Relaxed structures: Mo3ReS6Se2

In Mo3ReS6Se2, every Re atom was replaced by Sn, Ta or W. Each began in the structure of Mo3ReS6Se2, and the atoms and the lattice relaxed within its symmetry.

Mo3ReS6Se2 (P3m1), spin-polarized, unstable to distortion according to a learned potential, relaxed in PBE+D3(BJ) (GPAW):
{"group": "P3m1", "cell": {"a": 3.189, "c": 24.215}, "sites": [["Mo", "1b", "1/3", "2/3", 0.3733], ["Mo", "1c", "2/3", "1/3", 0.1174], ["Mo", "1c", "2/3", "1/3", 0.6301], ["Re", "1b", "1/3", "2/3", 0.8742], ["S", "1b", "1/3", "2/3", 0.0539], ["S", "1b", "1/3", "2/3", 0.566], ["S", "1b", "1/3", "2/3", 0.6944], ["S", "1c", "2/3", "1/3", 0.3098], ["S", "1c", "2/3", "1/3", 0.8112], ["S", "1c", "2/3", "1/3", 0.937], ["Se", "1b", "1/3", "2/3", 0.1884], ["Se", "1c", "2/3", "1/3", 0.4443]]}

Mo3WS6Se2 (P3m1), relaxed in PBE+D3(BJ) (GPAW):
{"group": "P3m1", "cell": {"a": 3.18, "c": 24.488}, "sites": [["Mo", "1b", "1/3", "2/3", 0.3734], ["Mo", "1c", "2/3", "1/3", 0.1196], ["Mo", "1c", "2/3", "1/3", 0.628], ["S", "1b", "1/3", "2/3", 0.0566], ["S", "1b", "1/3", "2/3", 0.5645], ["S", "1b", "1/3", "2/3", 0.6916], ["S", "1c", "2/3", "1/3", 0.3104], ["S", "1c", "2/3", "1/3", 0.8102], ["S", "1c", "2/3", "1/3", 0.9381], ["Se", "1b", "1/3", "2/3", 0.1899], ["Se", "1c", "2/3", "1/3", 0.4437], ["W", "1b", "1/3", "2/3", 0.8741]]}
